Relaxed structures: Bi2SbS4

A uniaxial stress strained Bi2SbS4 along [100]. Positive strain is tensile. Indices refer to the conventional cell of the ordered crystal (Imma). The atoms and the rest of the lattice relaxed, so that the only stress is the imposed one.

Bi2SbS4 (Imma), -2% uniaxial strain along [100], relaxed in r2SCAN:
{"group": "Imma", "cell": {"a": 7.758, "b": 11.154, "c": 8.573}, "sites": [["Bi", "4a", 0, 0, 0], ["Bi", "4d", 0.25, 0.25, 0.75], ["S", "4e", 0, 0.25, 0.512], ["S", "4e", 0, 0.25, 0.9873], ["S", "8g", 0.25, 0.0042, 0.25], ["Sb", "4b", 0, 0, 0.5]]}

Bi2SbS4 (Imma), -2% uniaxial strain along [100], relaxed in PBEsol:
{"group": "Imma", "cell": {"a": 7.71, "b": 11.072, "c": 8.456}, "sites": [["Bi", "4a", 0, 0, 0], ["Bi", "4d", 0.25, 0.25, 0.75], ["S", "4e", 0, 0.25, 0.5096], ["S", "4e", 0, 0.25, 0.9898], ["S", "8g", 0.25, 0.0048, 0.25], ["Sb", "4b", 0, 0, 0.5]]}

Bi2SbS4 (Imma), -2% uniaxial strain along [100], relaxed in HSE06:
{"group": "Imma", "cell": {"a": 7.654, "b": 11.111, "c": 8.628}, "sites": [["Bi", "4a", 0, 0, 0], ["Bi", "4d", 0.25, 0.25, 0.75], ["S", "4e", 0, 0.25, 0.5135], ["S", "4e", 0, 0.25, 0.9857], ["S", "8g", 0.25, 0.0038, 0.25], ["Sb", "4b", 0, 0, 0.5]]}

Bi2SbS4 (Imma), -1% uniaxial strain along [100], relaxed in r2SCAN:
{"group": "Imma", "cell": {"a": 7.837, "b": 11.147, "c": 8.511}, "sites": [["Bi", "4a", 0, 0, 0], ["Bi", "4d", 0.25, 0.25, 0.75], ["S", "4e", 0, 0.25, 0.5119], ["S", "4e", 0, 0.25, 0.9874], ["S", "8g", 0.25, 0.0043, 0.25], ["Sb", "4b", 0, 0, 0.5]]}

Bi2SbS4 (Imma), -1% uniaxial strain along [100], relaxed in PBEsol:
{"group": "Imma", "cell": {"a": 7.788, "b": 11.064, "c": 8.39}, "sites": [["Bi", "4a", 0, 0, 0], ["Bi", "4d", 0.25, 0.25, 0.75], ["S", "4e", 0, 0.25, 0.5094], ["S", "4e", 0, 0.25, 0.99], ["S", "8g", 0.25, 0.0049, 0.25], ["Sb", "4b", 0, 0, 0.5]]}

Bi2SbS4 (Imma), -1% uniaxial strain along [100], relaxed in HSE06:
{"group": "Imma", "cell": {"a": 7.732, "b": 11.111, "c": 8.567}, "sites": [["Bi", "4a", 0, 0, 0], ["Bi", "4d", 0.25, 0.25, 0.75], ["S", "4e", 0, 0.25, 0.5134], ["S", "4e", 0, 0.25, 0.9857], ["S", "8g", 0.25, 0.0038, 0.25], ["Sb", "4b", 0, 0, 0.5]]}

Bi2SbS4 (Imma), +1% uniaxial strain along [100], relaxed in r2SCAN:
{"group": "Imma", "cell": {"a": 7.995, "b": 11.133, "c": 8.361}, "sites": [["Bi", "4a", 0, 0, 0], ["Bi", "4d", 0.25, 0.25, 0.75], ["S", "4e", 0, 0.25, 0.511], ["S", "4e", 0, 0.25, 0.9883], ["S", "8g", 0.25, 0.0045, 0.25], ["Sb", "4b", 0, 0, 0.5]]}

Bi2SbS4 (Imma), +1% uniaxial strain along [100], relaxed in PBEsol:
{"group": "Imma", "cell": {"a": 7.946, "b": 11.047, "c": 8.246}, "sites": [["Bi", "4a", 0, 0, 0], ["Bi", "4d", 0.25, 0.25, 0.75], ["S", "4e", 0, 0.25, 0.509], ["S", "4e", 0, 0.25, 0.9903], ["S", "8g", 0.25, 0.0052, 0.25], ["Sb", "4b", 0, 0, 0.5]]}

Bi2SbS4 (Imma), +1% uniaxial strain along [100], relaxed in HSE06:
{"group": "Imma", "cell": {"a": 7.889, "b": 11.097, "c": 8.434}, "sites": [["Bi", "4a", 0, 0, 0], ["Bi", "4d", 0.25, 0.25, 0.75], ["S", "4e", 0, 0.25, 0.513], ["S", "4e", 0, 0.25, 0.9861], ["S", "8g", 0.25, 0.004, 0.25], ["Sb", "4b", 0, 0, 0.5]]}

Bi2SbS4 (Imma), +2% uniaxial strain along [100], relaxed in r2SCAN:
{"group": "Imma", "cell": {"a": 8.075, "b": 11.128, "c": 8.285}, "sites": [["Bi", "4a", 0, 0, 0], ["Bi", "4d", 0.25, 0.25, 0.75], ["S", "4e", 0, 0.25, 0.5107], ["S", "4e", 0, 0.25, 0.9886], ["S", "8g", 0.25, 0.0046, 0.25], ["Sb", "4b", 0, 0, 0.5]]}

Bi2SbS4 (Imma), +2% uniaxial strain along [100], relaxed in PBEsol:
{"group": "Imma", "cell": {"a": 8.024, "b": 11.048, "c": 8.153}, "sites": [["Bi", "4a", 0, 0, 0], ["Bi", "4d", 0.25, 0.25, 0.75], ["S", "4e", 0, 0.25, 0.508], ["S", "4e", 0, 0.25, 0.9914], ["S", "8g", 0.25, 0.0051, 0.25], ["Sb", "4b", 0, 0, 0.5]]}

Bi2SbS4 (Imma), +2% uniaxial strain along [100], relaxed in HSE06:
{"group": "Imma", "cell": {"a": 7.967, "b": 11.088, "c": 8.363}, "sites": [["Bi", "4a", 0, 0, 0], ["Bi", "4d", 0.25, 0.25, 0.75], ["S", "4e", 0, 0.25, 0.5128], ["S", "4e", 0, 0.25, 0.9864], ["S", "8g", 0.25, 0.0041, 0.25], ["Sb", "4b", 0, 0, 0.5]]}

Bi2SbS4 (Imma), +2% uniaxial strain along [100], other dimensions held, relaxed in r2SCAN:
{"group": "Imma", "cell": {"a": 8.075, "b": 11.138, "c": 8.444}, "sites": [["Bi", "4a", 0, 0, 0], ["Bi", "4d", 0.25, 0.25, 0.75], ["S", "4e", 0, 0.25, 0.5146], ["S", "4e", 0, 0.25, 0.9845], ["S", "8g", 0.25, 0.0046, 0.25], ["Sb", "4b", 0, 0, 0.5]]}

Bi2SbS4 (Imma), +2% uniaxial strain along [100], other dimensions held, relaxed in PBEsol:
{"group": "Imma", "cell": {"a": 8.024, "b": 11.054, "c": 8.317}, "sites": [["Bi", "4a", 0, 0, 0], ["Bi", "4d", 0.25, 0.25, 0.75], ["S", "4e", 0, 0.25, 0.5121], ["S", "4e", 0, 0.25, 0.987], ["S", "8g", 0.25, 0.0051, 0.25], ["Sb", "4b", 0, 0, 0.5]]}

Bi2SbS4 (Imma), +2% uniaxial strain along [100], other dimensions held, relaxed in HSE06:
{"group": "Imma", "cell": {"a": 7.967, "b": 11.107, "c": 8.501}, "sites": [["Bi", "4a", 0, 0, 0], ["Bi", "4d", 0.25, 0.25, 0.75], ["S", "4e", 0, 0.25, 0.516], ["S", "4e", 0, 0.25, 0.983], ["S", "8g", 0.25, 0.004, 0.25], ["Sb", "4b", 0, 0, 0.5]]}
